Crystal record: Li2As3 (C2/m)

This crystal was derived from Li2N3 (C2/m; itself made from Au2P3 by substitution) by replacing N by As.

Method
PBE+D3(BJ): plane-wave DFT (Quantum ESPRESSO), gave the structure
HSE06: hybrid DFT (VASP), at the PBE+D3(BJ) geometry
SCAN: meta-GGA DFT (GPAW), at the PBE+D3(BJ) geometry

Computing times, on virtual CPUs of a shared server
Method | k-points | One run
PBE+D3(BJ) (Quantum ESPRESSO) | 4×4×6 | 4.3 min on 2 CPUs
SCAN (GPAW) | 4×4×6 | not given
HSE06 (VASP) | 3×3×4 | not given
One run is the wall time to compute the 10-atom cell from scratch, at fixed geometry with those k-points, plus any analysis of its bands, orbitals and charges, which differs between methods.

The cell's proportions changed by 32% as it relaxed. A machine-learned potential finds that this structure, once disturbed, distorts and gains at least 125 meV per atom. The HSE06 k-mesh misses a band edge, which was reached by a step of 0.43 eV along the PBE+D3(BJ) bands. In PBE+D3(BJ), the valence edge lies off the points of symmetry and was only roughly located, which at times puts the hole mass 10% or more off.

Structure
The crystal is monoclinic (C2/m). Its primitive cell in extended XYZ format, in Å:
10
Lattice="3.0639 -8.0174 -0.1875 3.0639 8.0174 -0.1875 -1.633 0 4.4456" pbc="T T T"
Li 3.064 6.707 -0.188
Li 3.064 -6.707 -0.188
Li 0.715 -4.009 2.129
Li 0.715 4.009 2.129
As 1.013 0 2.037
As 3.481 0 2.034
As 3.951 1.978 0.64
As 0.544 1.978 3.43
As 3.951 -1.978 0.64
As 0.544 -1.978 3.43

Properties
Property | Method and value
Band gap (eV) | PBE+D3(BJ) gives 0.50, HSE06 gives 1.16, SCAN gives 0.73
Formation energy (eV/atom) | PBE+D3(BJ) gives −0.243
Volume per atom (Å³) | PBE+D3(BJ) gives 21.35
Harmonic-mean hole mass (m_e) | PBE+D3(BJ) gives 0.54

In PBE+D3(BJ) the gap is nearly direct; the valence edge is mainly As p; the conduction edge is mainly As p.